Relaxed structures: HfS

Films of HfS were cut with (100) or (110) faces. Each has the bulk's composition, and bare surfaces. The in-plane lattice was held at the bulk's, and all atoms relaxed.

The (100) surface of HfS (I41md), 11.8 Å film, relaxed in r2SCAN:
28
Lattice="3.3987 0 0 0 11.8482 0 0 0 23.1015" pbc="T T F"
S 1.699 10.735 6.321
Hf 1.699 6.276 6.437
S 0 2.022 6.495
Hf 0 8.814 6.575
Hf 0 11.84 8.011
Hf 1.699 2.902 8.113
S 0 4.981 8.073
S 1.699 7.894 8.277
S 0 1.918 9.835
Hf 1.699 5.882 9.848
S 1.699 10.871 9.806
Hf 0 8.887 9.899
Hf 1.699 2.913 11.551
S 0 4.883 11.551
S 1.699 7.861 11.551
Hf 0 11.807 11.551
Hf 0 8.887 13.203
S 0 1.918 13.267
Hf 1.699 5.882 13.253
S 1.699 10.871 13.296
S 1.699 7.894 14.825
Hf 1.699 2.902 14.989
S 0 4.981 15.028
Hf 0 11.84 15.091
Hf 0 8.814 16.527
S 0 2.022 16.606
Hf 1.699 6.276 16.664
S 1.699 10.735 16.78

The (100) surface of HfS (I41md), 11.8 Å film, relaxed in PBEsol:
28
Lattice="3.3672 0 0 0 11.7359 0 0 0 23.1015" pbc="T T F"
S 1.684 10.639 6.38
S 0 1.993 6.523
Hf 1.684 6.163 6.498
Hf 0 8.727 6.629
Hf 1.684 2.893 8.13
S 0 4.942 8.131
Hf 0 11.719 8.055
S 1.684 7.818 8.301
S 0 1.911 9.84
S 1.684 10.775 9.827
Hf 1.684 5.833 9.87
Hf 0 8.809 9.909
Hf 1.684 2.888 11.551
S 0 4.837 11.551
S 1.684 7.797 11.551
Hf 0 11.708 11.551
Hf 1.684 5.833 13.231
Hf 0 8.809 13.192
S 0 1.911 13.261
S 1.684 10.775 13.275
S 1.684 7.818 14.801
Hf 1.684 2.893 14.972
S 0 4.942 14.971
Hf 0 11.719 15.047
Hf 0 8.727 16.472
S 0 1.993 16.578
Hf 1.684 6.163 16.603
S 1.684 10.639 16.721

The (110) surface of HfS (I41md), 11.9 Å film, relaxed in r2SCAN:
20
Lattice="4.8065 0 0 -2.4033 5.9241 0 0 0 23.7143" pbc="T T F"
S 1.082 3.908 6.311
Hf 3.443 2.934 6.639
S 0.059 0.966 7.593
Hf 0.09 5.921 7.687
Hf 1.206 2.966 8.824
S -1.18 3.965 8.879
Hf 0.037 0.029 10.032
S 2.436 1.008 10.049
Hf -1.186 2.978 11.27
S 1.224 3.961 11.263
Hf 2.419 0.016 12.445
S 0.022 0.998 12.452
Hf 1.239 2.991 13.682
S -1.169 3.97 13.665
S 2.425 1.003 14.835
Hf 0.004 0.004 14.89
Hf -1.112 2.959 16.027
S 1.261 3.928 16.122
Hf -0.162 5.896 17.075
S -0.119 0.946 17.404

The (110) surface of HfS (I41md), 11.9 Å film, relaxed in PBEsol:
20
Lattice="4.7619 0 0 -2.381 5.868 0 0 0 23.7143" pbc="T T F"
S 1.092 3.881 6.383
Hf 3.434 2.921 6.688
S 0.049 0.952 7.608
Hf 0.072 5.86 7.729
Hf 1.193 2.931 8.849
S -1.168 3.928 8.913
Hf 0.031 0.028 10.045
S 2.408 0.998 10.067
Hf -1.178 2.946 11.276
S 1.21 3.92 11.267
Hf 2.393 0.012 12.438
S 0.019 0.986 12.448
S -1.163 3.932 13.647
Hf 1.221 2.962 13.669
S 2.404 0.994 14.801
Hf -2.378 5.865 14.865
Hf -1.118 2.926 15.985
S 1.24 3.886 16.106
Hf -0.138 5.855 17.026
S -0.099 0.947 17.332
